Relaxed structures: Ta6Te3S

A uniaxial stress strained Ta6Te3S along [010]. Positive strain is tensile. Indices refer to the conventional cell of the ordered crystal (Amm2). The atoms and the rest of the lattice relaxed, so that the only stress is the imposed one.

Ta6Te3S (Amm2), relaxed in HSE06+D3(BJ):
{"group": "Amm2", "cell": {"a": 4.769, "b": 4.774, "c": 17.307}, "sites": [["S", "2a", 0, 0, 0.1476], ["Ta", "2a", 0, 0, 0.0002], ["Ta", "2a", 0, 0, 0.4141], ["Ta", "2a", 0, 0, 0.5923], ["Ta", "2b", 0.5, 0, 0.0924], ["Ta", "2b", 0.5, 0, 0.5031], ["Ta", "2b", 0.5, 0, 0.9145], ["Te", "2a", 0, 0, 0.8278], ["Te", "2b", 0.5, 0, 0.3276], ["Te", "2b", 0.5, 0, 0.6805]]}

Ta6Te3S (Amm2), -1% uniaxial strain along [010], relaxed in r2SCAN+D3(BJ):
{"group": "Amm2", "cell": {"a": 4.832, "b": 4.777, "c": 18.441}, "sites": [["S", "2a", 0, 0, 0.8612], ["Ta", "2a", 0, 0, 0.0002], ["Ta", "2a", 0, 0, 0.4133], ["Ta", "2a", 0, 0, 0.5802], ["Ta", "2b", 0.5, 0, 0.08], ["Ta", "2b", 0.5, 0, 0.4969], ["Ta", "2b", 0.5, 0, 0.9133], ["Te", "2a", 0, 0, 0.1641], ["Te", "2b", 0.5, 0, 0.3261], ["Te", "2b", 0.5, 0, 0.6647]]}

Ta6Te3S (Amm2), -1% uniaxial strain along [010], relaxed in rVV10:
{"group": "Amm2", "cell": {"a": 4.894, "b": 4.839, "c": 18.877}, "sites": [["S", "2a", 0, 0, 0.8618], ["Ta", "2a", 0, 0, 0.0001], ["Ta", "2a", 0, 0, 0.4146], ["Ta", "2a", 0, 0, 0.5789], ["Ta", "2b", 0.5, 0, 0.0786], ["Ta", "2b", 0.5, 0, 0.497], ["Ta", "2b", 0.5, 0, 0.9147], ["Te", "2a", 0, 0, 0.1638], ["Te", "2b", 0.5, 0, 0.3256], ["Te", "2b", 0.5, 0, 0.665]]}

Ta6Te3S (Amm2), -1% uniaxial strain along [010], relaxed in HSE06+D3(BJ):
{"group": "Amm2", "cell": {"a": 4.777, "b": 4.726, "c": 17.408}, "sites": [["S", "2a", 0, 0, 0.8528], ["Ta", "2a", 0, 0, 0.408], ["Ta", "2a", 0, 0, 0.5857], ["Ta", "2a", 0, 0, 0.9998], ["Ta", "2b", 0.5, 0, 0.0851], ["Ta", "2b", 0.5, 0, 0.4969], ["Ta", "2b", 0.5, 0, 0.908], ["Te", "2a", 0, 0, 0.1721], ["Te", "2b", 0.5, 0, 0.3194], ["Te", "2b", 0.5, 0, 0.6722]]}

Ta6Te3S (Amm2), -2% uniaxial strain along [010], relaxed in r2SCAN+D3(BJ):
{"group": "Amm2", "cell": {"a": 4.842, "b": 4.729, "c": 18.527}, "sites": [["S", "2a", 0, 0, 0.8615], ["Ta", "2a", 0, 0, 0.0002], ["Ta", "2a", 0, 0, 0.4133], ["Ta", "2a", 0, 0, 0.5802], ["Ta", "2b", 0.5, 0, 0.0799], ["Ta", "2b", 0.5, 0, 0.4969], ["Ta", "2b", 0.5, 0, 0.9134], ["Te", "2a", 0, 0, 0.1642], ["Te", "2b", 0.5, 0, 0.3258], ["Te", "2b", 0.5, 0, 0.6647]]}

Ta6Te3S (Amm2), -2% uniaxial strain along [010], relaxed in rVV10:
{"group": "Amm2", "cell": {"a": 4.901, "b": 4.79, "c": 18.977}, "sites": [["S", "2a", 0, 0, 0.8622], ["Ta", "2a", 0, 0, 0.0001], ["Ta", "2a", 0, 0, 0.4146], ["Ta", "2a", 0, 0, 0.5789], ["Ta", "2b", 0.5, 0, 0.0785], ["Ta", "2b", 0.5, 0, 0.4969], ["Ta", "2b", 0.5, 0, 0.9147], ["Te", "2a", 0, 0, 0.1639], ["Te", "2b", 0.5, 0, 0.3253], ["Te", "2b", 0.5, 0, 0.665]]}

Ta6Te3S (Amm2), -2% uniaxial strain along [010], relaxed in HSE06+D3(BJ):
{"group": "Amm2", "cell": {"a": 4.785, "b": 4.679, "c": 17.504}, "sites": [["S", "2a", 0, 0, 0.8533], ["Ta", "2a", 0, 0, 0.4082], ["Ta", "2a", 0, 0, 0.5854], ["Ta", "2a", 0, 0, 0.9998], ["Ta", "2b", 0.5, 0, 0.0848], ["Ta", "2b", 0.5, 0, 0.497], ["Ta", "2b", 0.5, 0, 0.9083], ["Te", "2a", 0, 0, 0.1722], ["Te", "2b", 0.5, 0, 0.3192], ["Te", "2b", 0.5, 0, 0.672]]}

Ta6Te3S (Amm2), -3% uniaxial strain along [010], relaxed in r2SCAN+D3(BJ):
{"group": "Amm2", "cell": {"a": 4.851, "b": 4.681, "c": 18.628}, "sites": [["S", "2a", 0, 0, 0.1382], ["Ta", "2a", 0, 0, 0.4198], ["Ta", "2a", 0, 0, 0.5866], ["Ta", "2a", 0, 0, 0.9999], ["Ta", "2b", 0.5, 0, 0.0866], ["Ta", "2b", 0.5, 0, 0.5031], ["Ta", "2b", 0.5, 0, 0.9203], ["Te", "2a", 0, 0, 0.8358], ["Te", "2b", 0.5, 0, 0.3353], ["Te", "2b", 0.5, 0, 0.6744]]}

Ta6Te3S (Amm2), -3% uniaxial strain along [010], relaxed in rVV10:
{"group": "Amm2", "cell": {"a": 4.907, "b": 4.741, "c": 19.09}, "sites": [["S", "2a", 0, 0, 0.8626], ["Ta", "2a", 0, 0, 0.4146], ["Ta", "2a", 0, 0, 0.5789], ["Ta", "2a", 0, 0, 0], ["Ta", "2b", 0.5, 0, 0.0784], ["Ta", "2b", 0.5, 0, 0.4969], ["Ta", "2b", 0.5, 0, 0.9146], ["Te", "2a", 0, 0, 0.1641], ["Te", "2b", 0.5, 0, 0.3249], ["Te", "2b", 0.5, 0, 0.665]]}

Ta6Te3S (Amm2), -3% uniaxial strain along [010], relaxed in HSE06+D3(BJ):
{"group": "Amm2", "cell": {"a": 4.792, "b": 4.631, "c": 17.611}, "sites": [["S", "2a", 0, 0, 0.1463], ["Ta", "2a", 0, 0, 0.0002], ["Ta", "2a", 0, 0, 0.4148], ["Ta", "2a", 0, 0, 0.5916], ["Ta", "2b", 0.5, 0, 0.0915], ["Ta", "2b", 0.5, 0, 0.503], ["Ta", "2b", 0.5, 0, 0.9155], ["Te", "2a", 0, 0, 0.8277], ["Te", "2b", 0.5, 0, 0.3282], ["Te", "2b", 0.5, 0, 0.681]]}

Ta6Te3S (Amm2), -3% uniaxial strain along [010], other dimensions held, relaxed in r2SCAN+D3(BJ):
{"group": "Amm2", "cell": {"a": 4.822, "b": 4.681, "c": 18.36}, "sites": [["S", "2a", 0, 0, 0.1405], ["Ta", "2a", 0, 0, 0], ["Ta", "2a", 0, 0, 0.4186], ["Ta", "2a", 0, 0, 0.5879], ["Ta", "2b", 0.5, 0, 0.0878], ["Ta", "2b", 0.5, 0, 0.5031], ["Ta", "2b", 0.5, 0, 0.9191], ["Te", "2a", 0, 0, 0.8336], ["Te", "2b", 0.5, 0, 0.3332], ["Te", "2b", 0.5, 0, 0.6763]]}

Ta6Te3S (Amm2), -3% uniaxial strain along [010], other dimensions held, relaxed in rVV10:
{"group": "Amm2", "cell": {"a": 4.885, "b": 4.741, "c": 18.788}, "sites": [["S", "2a", 0, 0, 0.8602], ["Ta", "2a", 0, 0, 0.4133], ["Ta", "2a", 0, 0, 0.5801], ["Ta", "2a", 0, 0, 0.9999], ["Ta", "2b", 0.5, 0, 0.0796], ["Ta", "2b", 0.5, 0, 0.497], ["Ta", "2b", 0.5, 0, 0.9134], ["Te", "2a", 0, 0, 0.1663], ["Te", "2b", 0.5, 0, 0.3231], ["Te", "2b", 0.5, 0, 0.6671]]}

Ta6Te3S (Amm2), -3% uniaxial strain along [010], other dimensions held, relaxed in HSE06+D3(BJ):
{"group": "Amm2", "cell": {"a": 4.769, "b": 4.631, "c": 17.308}, "sites": [["S", "2a", 0, 0, 0.1489], ["Ta", "2a", 0, 0, 0.0004], ["Ta", "2a", 0, 0, 0.4134], ["Ta", "2a", 0, 0, 0.593], ["Ta", "2b", 0.5, 0, 0.0929], ["Ta", "2b", 0.5, 0, 0.503], ["Ta", "2b", 0.5, 0, 0.9143], ["Te", "2a", 0, 0, 0.8256], ["Te", "2b", 0.5, 0, 0.3262], ["Te", "2b", 0.5, 0, 0.6824]]}
